Relaxed structures: Ni2Cu3Al3

In Ni2Cu3Al3, every Cu atom was replaced by Co, Ag or Au. Each began in the structure of Ni2Cu3Al3, and the atoms and the lattice relaxed within its symmetry.

Ni2Ag3Al3 (P4mm), held on the lattice of Ni2Cu3Al3, relaxed in PBEsol:
{"group": "P4mm", "cell": {"a": 3.058, "c": 10.457}, "sites": [["Ag", "1b", 0.5, 0.5, 0.1287], ["Ag", "1b", 0.5, 0.5, 0.3816], ["Ag", "1b", 0.5, 0.5, 0.8708], ["Al", "1a", 0, 0, 0.4991], ["Al", "1a", 0, 0, 0.9993], ["Al", "1b", 0.5, 0.5, 0.6386], ["Ni", "1a", 0, 0, 0.2536], ["Ni", "1a", 0, 0, 0.7283]]}
